Relaxed structures: SrCuSeF

In SrCuSeF, every Sr atom was replaced by Ba or Pb. Each began in the structure of SrCuSeF, and the atoms and the lattice relaxed within its symmetry.

SrCuSeF (P4/nmm), relaxed in PBEsol (Quantum ESPRESSO):
{"group": "P4/nmm", "origin": 2, "cell": {"a": 4.012, "c": 8.696}, "sites": [["Cu", "2b", 0.25, 0.75, 0.5], ["F", "2a", 0.25, 0.75, 0], ["Se", "2c", 0.25, 0.25, 0.3308], ["Sr", "2c", 0.25, 0.25, 0.8374]]}

SrCuSeF (P4/nmm), relaxed in r2SCAN+D3(BJ) (GPAW):
{"group": "P4/nmm", "origin": 2, "cell": {"a": 4.028, "c": 8.826}, "sites": [["Cu", "2b", 0.25, 0.75, 0.5], ["F", "2a", 0.25, 0.75, 0], ["Se", "2c", 0.25, 0.25, 0.3303], ["Sr", "2c", 0.25, 0.25, 0.8385]]}

BaCuSeF (P4/nmm), relaxed in r2SCAN+D3(BJ) (GPAW):
{"group": "P4/nmm", "origin": 2, "cell": {"a": 4.211, "c": 9.143}, "sites": [["Ba", "2c", 0.25, 0.25, 0.8279], ["Cu", "2b", 0.25, 0.75, 0.5], ["F", "2a", 0.25, 0.75, 0], ["Se", "2c", 0.25, 0.25, 0.3475]]}

PbCuSeF (P4/nmm), relaxed in LDA (GPAW):
{"group": "P4/nmm", "origin": 2, "cell": {"a": 3.941, "c": 8.84}, "sites": [["Cu", "2b", 0.25, 0.75, 0.5], ["F", "2a", 0.25, 0.75, 0], ["Pb", "2c", 0.25, 0.25, 0.8293], ["Se", "2c", 0.25, 0.25, 0.3319]]}

PbCuSeF (P4/nmm), relaxed in r2SCAN+D3(BJ) (GPAW):
{"group": "P4/nmm", "origin": 2, "cell": {"a": 4.009, "c": 8.994}, "sites": [["Cu", "2b", 0.25, 0.75, 0.5], ["F", "2a", 0.25, 0.75, 0], ["Pb", "2c", 0.25, 0.25, 0.8309], ["Se", "2c", 0.25, 0.25, 0.3318]]}

BaCuSeF (P4/nmm), held on the lattice of SrCuSeF, relaxed in HSE06 (VASP):
{"group": "P4/nmm", "origin": 2, "cell": {"a": 4.074, "c": 8.901}, "sites": [["Ba", "2c", 0.25, 0.25, 0.8261], ["Cu", "2b", 0.25, 0.75, 0.5], ["F", "2a", 0.25, 0.75, 0], ["Se", "2c", 0.25, 0.25, 0.3415]]}

BaCuSeF (P4/nmm), held on the lattice of SrCuSeF, relaxed in PBEsol (Quantum ESPRESSO):
{"group": "P4/nmm", "origin": 2, "cell": {"a": 4.011, "c": 8.694}, "sites": [["Ba", "2c", 0.25, 0.25, 0.8225], ["Cu", "2b", 0.25, 0.75, 0.5], ["F", "2a", 0.25, 0.75, 0], ["Se", "2c", 0.25, 0.25, 0.3415]]}

BaCuSeF (P4/nmm), held on the lattice of SrCuSeF, relaxed in r2SCAN (VASP):
{"group": "P4/nmm", "origin": 2, "cell": {"a": 4.054, "c": 8.848}, "sites": [["Ba", "2c", 0.25, 0.25, 0.8251], ["Cu", "2b", 0.25, 0.75, 0.5], ["F", "2a", 0.25, 0.75, 0], ["Se", "2c", 0.25, 0.25, 0.3426]]}

BaCuSeF (P4/nmm), held on the lattice of SrCuSeF, relaxed in LDA (GPAW):
{"group": "P4/nmm", "origin": 2, "cell": {"a": 3.968, "c": 8.582}, "sites": [["Ba", "2c", 0.25, 0.25, 0.8228], ["Cu", "2b", 0.25, 0.75, 0.5], ["F", "2a", 0.25, 0.75, 0], ["Se", "2c", 0.25, 0.25, 0.341]]}

BaCuSeF (P4/nmm), held on the lattice of SrCuSeF, relaxed in r2SCAN+D3(BJ) (GPAW):
{"group": "P4/nmm", "origin": 2, "cell": {"a": 4.028, "c": 8.826}, "sites": [["Ba", "2c", 0.25, 0.25, 0.8241], ["Cu", "2b", 0.25, 0.75, 0.5], ["F", "2a", 0.25, 0.75, 0], ["Se", "2c", 0.25, 0.25, 0.3418]]}
